Relaxed structures: CuSn2ZnO4

In CuSn2ZnO4 at 2 GPa, every Cu atom was replaced by Ca or Cd. Each began in the structure of CuSn2ZnO4, and the atoms and the lattice relaxed at 2 GPa within its symmetry.

CuSn2ZnO4 (P4mm), at 2 GPa, relaxed in LDA (CP2K):
{"group": "P4mm", "cell": {"a": 3.76, "c": 7.533}, "sites": [["Cu", "1a", 0, 0, 0.6098], ["O", "2c", 0, 0.5, 0.5614], ["O", "2c", 0, 0.5, 0.9532], ["Sn", "1a", 0, 0, 0.0961], ["Sn", "1b", 0.5, 0.5, 0.4013], ["Zn", "1b", 0.5, 0.5, 0.8636]]}

CaSn2ZnO4 (P4mm), at 2 GPa, relaxed in r2SCAN+D3(BJ) (VASP):
{"group": "P4mm", "cell": {"a": 3.913, "c": 7.491}, "sites": [["Ca", "1a", 0, 0, 0.6701], ["O", "2c", 0, 0.5, 0.5196], ["O", "2c", 0, 0.5, 0.9353], ["Sn", "1a", 0, 0, 0.111], ["Sn", "1b", 0.5, 0.5, 0.3953], ["Zn", "1b", 0.5, 0.5, 0.9137]]}

CaSn2ZnO4 (P4mm), at 2 GPa, relaxed in PBE+D3(BJ) (VASP):
{"group": "P4mm", "cell": {"a": 3.949, "c": 7.464}, "sites": [["Ca", "1a", 0, 0, 0.6672], ["O", "2c", 0, 0.5, 0.5189], ["O", "2c", 0, 0.5, 0.9373], ["Sn", "1a", 0, 0, 0.1146], ["Sn", "1b", 0.5, 0.5, 0.3922], ["Zn", "1b", 0.5, 0.5, 0.9136]]}

CaSn2ZnO4 (P4mm), at 2 GPa, relaxed in LDA (CP2K):
{"group": "P4mm", "cell": {"a": 3.879, "c": 7.448}, "sites": [["Ca", "1a", 0, 0, 0.6701], ["O", "2c", 0, 0.5, 0.5216], ["O", "2c", 0, 0.5, 0.9359], ["Sn", "1a", 0, 0, 0.1133], ["Sn", "1b", 0.5, 0.5, 0.3961], ["Zn", "1b", 0.5, 0.5, 0.9053]]}

CdSn2ZnO4 (P4mm), at 2 GPa, relaxed in r2SCAN+D3(BJ) (VASP):
{"group": "P4mm", "cell": {"a": 3.894, "c": 7.609}, "sites": [["Cd", "1a", 0, 0, 0.6691], ["O", "2c", 0, 0.5, 0.5288], ["O", "2c", 0, 0.5, 0.9406], ["Sn", "1a", 0, 0, 0.1034], ["Sn", "1b", 0.5, 0.5, 0.3985], ["Zn", "1b", 0.5, 0.5, 0.8901]]}

CdSn2ZnO4 (P4mm), at 2 GPa, relaxed in PBE+D3(BJ) (VASP):
{"group": "P4mm", "cell": {"a": 3.93, "c": 7.609}, "sites": [["Cd", "1a", 0, 0, 0.6669], ["O", "2c", 0, 0.5, 0.5273], ["O", "2c", 0, 0.5, 0.9435], ["Sn", "1a", 0, 0, 0.1065], ["Sn", "1b", 0.5, 0.5, 0.3952], ["Zn", "1b", 0.5, 0.5, 0.8897]]}

CdSn2ZnO4 (P4mm), at 2 GPa, relaxed in LDA (CP2K):
{"group": "P4mm", "cell": {"a": 3.856, "c": 7.583}, "sites": [["Cd", "1a", 0, 0, 0.6698], ["O", "2c", 0, 0.5, 0.5291], ["O", "2c", 0, 0.5, 0.9421], ["Sn", "1a", 0, 0, 0.1053], ["Sn", "1b", 0.5, 0.5, 0.3972], ["Zn", "1b", 0.5, 0.5, 0.8853]]}
